Relaxed structures: FePtGe2

Biaxial strain was applied to FePtGe2 in the (001) plane. Positive strain is tensile. Indices refer to the conventional cell of the ordered crystal (P21). The atoms and the rest of the lattice relaxed, so that the only stress is the imposed one.

FePtGe2 (P21), -2.4% biaxial strain in the (001) plane, spin-polarized, relaxed in PBE (VASP):
{"group": "P2_1", "cell": {"a": 4.675, "b": 4.597, "c": 5.53, "beta": 91.09}, "sites": [["Fe", "2a", 0.1296, 0.6428, 0.6214], ["Ge", "2a", 0.1092, 0.1538, 0.7882], ["Ge", "2a", 0.3882, 0.3363, 0.3424], ["Pt", "2a", 0.3681, 0.8671, 0.1185]]}

FePtGe2 (P21), -1.2% biaxial strain in the (001) plane, spin-polarized, relaxed in PBE (VASP):
{"group": "P2_1", "cell": {"a": 4.733, "b": 4.653, "c": 5.42, "beta": 91.13}, "sites": [["Fe", "2a", 0.1321, 0.6433, 0.1214], ["Ge", "2a", 0.1069, 0.1558, 0.2893], ["Ge", "2a", 0.3891, 0.3349, 0.8428], ["Pt", "2a", 0.3674, 0.866, 0.6185]]}

FePtGe2 (P21), +1.2% biaxial strain in the (001) plane, spin-polarized, relaxed in PBE (VASP):
{"group": "P2_1", "cell": {"a": 4.848, "b": 4.766, "c": 5.221, "beta": 91.15}, "sites": [["Fe", "2a", 0.3639, 0.14, 0.3789], ["Ge", "2a", 0.1058, 0.8335, 0.6542], ["Ge", "2a", 0.4004, 0.6586, 0.2059], ["Pt", "2a", 0.1331, 0.3679, 0.882]]}

FePtGe2 (P21), +2.4% biaxial strain in the (001) plane, spin-polarized, relaxed in PBE (VASP):
{"group": "P2_1", "cell": {"a": 4.905, "b": 4.823, "c": 5.126, "beta": 91.03}, "sites": [["Fe", "2a", 0.3617, 0.1357, 0.379], ["Ge", "2a", 0.1018, 0.8333, 0.652], ["Ge", "2a", 0.4058, 0.6594, 0.2033], ["Pt", "2a", 0.1338, 0.3716, 0.883]]}

FePtGe2 (P21), +2.4% biaxial strain in the (001) plane, other dimensions held, spin-polarized, relaxed in PBE (VASP):
{"group": "P2_1", "cell": {"a": 4.905, "b": 4.823, "c": 5.319, "beta": 91.21}, "sites": [["Fe", "2a", 0.1403, 0.6347, 0.6149], ["Ge", "2a", 0.0982, 0.1607, 0.7917], ["Ge", "2a", 0.3957, 0.3306, 0.3428], ["Pt", "2a", 0.3614, 0.874, 0.1104]]}
